Relaxed structures: BaPdAuGe2

In BaPdAuGe2, one Ba atom in 6 was replaced by K or Sr. All runs used one cell of 30 atoms, in which the atoms and the lattice relaxed.

BaPdAuGe2 (Cmme), relaxed in r2SCAN:
{"group": "Cmme", "cell": {"a": 6.452, "b": 6.484, "c": 10.427}, "sites": [["Au", "4a", 0.25, 0, 0], ["Ba", "4g", 0, 0.25, 0.2536], ["Ge", "4b", 0.25, 0, 0.5], ["Ge", "4g", 0, 0.25, 0.8654], ["Pd", "4g", 0, 0.25, 0.6152]]}

BaPdAuGe2 (Cmme), relaxed in PBEsol:
{"group": "Cmme", "cell": {"a": 6.385, "b": 6.4, "c": 10.33}, "sites": [["Au", "4a", 0.25, 0, 0], ["Ba", "4g", 0, 0.25, 0.254], ["Ge", "4b", 0.25, 0, 0.5], ["Ge", "4g", 0, 0.25, 0.8641], ["Pd", "4g", 0, 0.25, 0.617]]}

BaPdAuGe2 (Cmme), relaxed in HSE06:
{"group": "Cmme", "cell": {"a": 6.435, "b": 6.444, "c": 10.487}, "sites": [["Au", "4a", 0.25, 0, 0], ["Ba", "4g", 0, 0.25, 0.2544], ["Ge", "4b", 0.25, 0, 0.5], ["Ge", "4g", 0, 0.25, 0.8653], ["Pd", "4g", 0, 0.25, 0.6154]]}

K substituting for Ba in BaPdAuGe2 (Cmme), 1 in 6, relaxed in r2SCAN:
{"group": "Cmm2", "cell": {"a": 6.474, "b": 19.296, "c": 10.407}, "sites": [["Au", "4c", 0.25, 0.25, 0.9993], ["Au", "8f", 0.2453, 0.0824, 0.002], ["Ba", "2b", 0, 0.5, 0.7463], ["Ba", "4e", 0, 0.1672, 0.7455], ["Ba", "4e", 0, 0.334, 0.254], ["Ge", "2a", 0, 0, 0.8653], ["Ge", "2b", 0, 0.5, 0.1335], ["Ge", "4c", 0.25, 0.25, 0.499], ["Ge", "4e", 0, 0.1669, 0.1353], ["Ge", "4e", 0, 0.334, 0.8676], ["Ge", "8f", 0.2462, 0.0822, 0.4986], ["K", "2a", 0, 0, 0.2523], ["Pd", "2a", 0, 0, 0.618], ["Pd", "2b", 0, 0.5, 0.3842], ["Pd", "4e", 0, 0.1663, 0.3839], ["Pd", "4e", 0, 0.3341, 0.6145]]}

K substituting for Ba in BaPdAuGe2 (Cmme), 1 in 6, relaxed in PBEsol:
{"group": "Cmm2", "cell": {"a": 6.396, "b": 19.079, "c": 10.323}, "sites": [["Au", "4c", 0.25, 0.25, 0.9994], ["Au", "8f", 0.2473, 0.0826, 0.0014], ["Ba", "2b", 0, 0.5, 0.7452], ["Ba", "4e", 0, 0.1671, 0.7452], ["Ba", "4e", 0, 0.3339, 0.2544], ["Ge", "2a", 0, 0, 0.8644], ["Ge", "2b", 0, 0.5, 0.1357], ["Ge", "4c", 0.25, 0.25, 0.4992], ["Ge", "4e", 0, 0.167, 0.136], ["Ge", "4e", 0, 0.3338, 0.8656], ["Ge", "8f", 0.2466, 0.0827, 0.4991], ["K", "2a", 0, 0, 0.2528], ["Pd", "2a", 0, 0, 0.6193], ["Pd", "2b", 0, 0.5, 0.3835], ["Pd", "4e", 0, 0.1665, 0.3821], ["Pd", "4e", 0, 0.3338, 0.6168]]}

K substituting for Ba in BaPdAuGe2 (Cmme), 1 in 6, relaxed in HSE06:
{"group": "Cmm2", "cell": {"a": 6.444, "b": 19.242, "c": 10.468}, "sites": [["Au", "4c", 0.25, 0.25, 0.9991], ["Au", "8f", 0.2465, 0.083, 0.0016], ["Ba", "2b", 0, 0.5, 0.7455], ["Ba", "4e", 0, 0.1672, 0.7444], ["Ba", "4e", 0, 0.3339, 0.2553], ["Ge", "2a", 0, 0, 0.8667], ["Ge", "2b", 0, 0.5, 0.133], ["Ge", "4c", 0.25, 0.25, 0.4988], ["Ge", "4e", 0, 0.1675, 0.1352], ["Ge", "4e", 0, 0.3336, 0.8668], ["Ge", "8f", 0.2455, 0.0821, 0.4992], ["K", "2a", 0, 0, 0.2524], ["Pd", "2a", 0, 0, 0.6195], ["Pd", "2b", 0, 0.5, 0.3845], ["Pd", "4e", 0, 0.1662, 0.3838], ["Pd", "4e", 0, 0.334, 0.6142]]}

Sr substituting for Ba in BaPdAuGe2 (Cmme), 1 in 6, relaxed in r2SCAN:
{"group": "Cmm2", "cell": {"a": 6.462, "b": 19.289, "c": 10.399}, "sites": [["Au", "4c", 0.25, 0.25, 0.9989], ["Au", "8f", 0.245, 0.0817, 0.0034], ["Ba", "2b", 0, 0.5, 0.7467], ["Ba", "4e", 0, 0.1672, 0.7462], ["Ba", "4e", 0, 0.3334, 0.2532], ["Ge", "2a", 0, 0, 0.8628], ["Ge", "2b", 0, 0.5, 0.137], ["Ge", "4c", 0.25, 0.25, 0.4988], ["Ge", "4e", 0, 0.1658, 0.1364], ["Ge", "4e", 0, 0.3347, 0.8675], ["Ge", "8f", 0.2468, 0.082, 0.4979], ["Pd", "2a", 0, 0, 0.616], ["Pd", "2b", 0, 0.5, 0.3828], ["Pd", "4e", 0, 0.1654, 0.3833], ["Pd", "4e", 0, 0.3342, 0.6135], ["Sr", "2a", 0, 0, 0.2535]]}

Sr substituting for Ba in BaPdAuGe2 (Cmme), 1 in 6, relaxed in PBEsol:
{"group": "Cmm2", "cell": {"a": 6.382, "b": 19.091, "c": 10.311}, "sites": [["Au", "4c", 0.25, 0.25, 0.9992], ["Au", "8f", 0.246, 0.0818, 0.0028], ["Ba", "2b", 0, 0.5, 0.7458], ["Ba", "4e", 0, 0.1671, 0.7459], ["Ba", "4e", 0, 0.3334, 0.2536], ["Ge", "2a", 0, 0, 0.8616], ["Ge", "2b", 0, 0.5, 0.1381], ["Ge", "4c", 0.25, 0.25, 0.4989], ["Ge", "4e", 0, 0.1662, 0.137], ["Ge", "4e", 0, 0.3346, 0.8658], ["Ge", "8f", 0.2477, 0.0825, 0.4985], ["Pd", "2a", 0, 0, 0.6168], ["Pd", "2b", 0, 0.5, 0.3819], ["Pd", "4e", 0, 0.1657, 0.3817], ["Pd", "4e", 0, 0.334, 0.6162], ["Sr", "2a", 0, 0, 0.2541]]}

Sr substituting for Ba in BaPdAuGe2 (Cmme), 1 in 6, relaxed in HSE06:
{"group": "Cmm2", "cell": {"a": 6.424, "b": 19.241, "c": 10.457}, "sites": [["Au", "4c", 0.25, 0.25, 0.9993], ["Au", "8f", 0.2457, 0.082, 0.0031], ["Ba", "2b", 0, 0.5, 0.7461], ["Ba", "4e", 0, 0.1672, 0.7455], ["Ba", "4e", 0, 0.3335, 0.2542], ["Ge", "2a", 0, 0, 0.8633], ["Ge", "2b", 0, 0.5, 0.1367], ["Ge", "4c", 0.25, 0.25, 0.4986], ["Ge", "4e", 0, 0.1663, 0.1365], ["Ge", "4e", 0, 0.3345, 0.8672], ["Ge", "8f", 0.2464, 0.0819, 0.4983], ["Pd", "2a", 0, 0, 0.6169], ["Pd", "2b", 0, 0.5, 0.3827], ["Pd", "4e", 0, 0.1654, 0.3832], ["Pd", "4e", 0, 0.3342, 0.6133], ["Sr", "2a", 0, 0, 0.2535]]}
